Relaxed structures: Ni3Au2CuSn2

In Ni3Au2CuSn2, every Au atom was replaced by Pd or Ag. Each began in the structure of Ni3Au2CuSn2, and the atoms and the lattice relaxed within its symmetry.

Ni3Pd2CuSn2 (Pm), relaxed in PBEsol:
{"group": "Pm", "cell": {"a": 5.333, "b": 4.367, "c": 5.414, "beta": 118.72}, "sites": [["Cu", "1b", 0.8433, 0.5, 0.1462], ["Ni", "1a", 0.1489, 0, 0.3235], ["Ni", "1a", 0.6731, 0, 0.8471], ["Ni", "1b", 0.8322, 0.5, 0.6761], ["Pd", "1a", 0.1552, 0, 0.8308], ["Pd", "1b", 0.3403, 0.5, 0.1711], ["Sn", "1a", 0.6711, 0, 0.3451], ["Sn", "1b", 0.3358, 0.5, 0.6601]]}

Ni3Ag2CuSn2 (Pm), relaxed in r2SCAN:
{"group": "Pm", "cell": {"a": 5.42, "b": 4.415, "c": 5.569, "beta": 117.37}, "sites": [["Ag", "1a", 0.14, 0, 0.8519], ["Ag", "1b", 0.3323, 0.5, 0.1603], ["Cu", "1b", 0.842, 0.5, 0.1329], ["Ni", "1a", 0.1751, 0, 0.3582], ["Ni", "1a", 0.6528, 0, 0.8445], ["Ni", "1b", 0.8244, 0.5, 0.6489], ["Sn", "1a", 0.6901, 0, 0.3468], ["Sn", "1b", 0.3434, 0.5, 0.6565]]}

Ni3Ag2CuSn2 (Pm), relaxed in PBEsol:
{"group": "Pm", "cell": {"a": 5.402, "b": 4.393, "c": 5.537, "beta": 117.96}, "sites": [["Ag", "1a", 0.1464, 0, 0.8472], ["Ag", "1b", 0.3283, 0.5, 0.1602], ["Cu", "1b", 0.8403, 0.5, 0.1385], ["Ni", "1a", 0.1686, 0, 0.3499], ["Ni", "1a", 0.6606, 0, 0.8461], ["Ni", "1b", 0.8257, 0.5, 0.6541], ["Sn", "1a", 0.6861, 0, 0.3467], ["Sn", "1b", 0.3439, 0.5, 0.6574]]}

Ni3Pd2CuSn2 (Pm), held on the lattice of Ni3Au2CuSn2, relaxed in r2SCAN:
{"group": "Pm", "cell": {"a": 5.41, "b": 4.435, "c": 5.604, "beta": 117.2}, "sites": [["Cu", "1b", 0.8466, 0.5, 0.1371], ["Ni", "1a", 0.1436, 0, 0.3191], ["Ni", "1a", 0.6742, 0, 0.8548], ["Ni", "1b", 0.8275, 0.5, 0.677], ["Pd", "1a", 0.1521, 0, 0.8293], ["Pd", "1b", 0.3488, 0.5, 0.1735], ["Sn", "1a", 0.6744, 0, 0.3522], ["Sn", "1b", 0.3328, 0.5, 0.657]]}

Ni3Pd2CuSn2 (Pm), held on the lattice of Ni3Au2CuSn2, relaxed in PBEsol:
{"group": "Pm", "cell": {"a": 5.399, "b": 4.412, "c": 5.578, "beta": 117.74}, "sites": [["Cu", "1b", 0.8448, 0.5, 0.1397], ["Ni", "1a", 0.1447, 0, 0.3189], ["Ni", "1a", 0.6754, 0, 0.8529], ["Ni", "1b", 0.8294, 0.5, 0.6785], ["Pd", "1a", 0.1539, 0, 0.8296], ["Pd", "1b", 0.3453, 0.5, 0.1726], ["Sn", "1a", 0.6734, 0, 0.3502], ["Sn", "1b", 0.3331, 0.5, 0.6576]]}
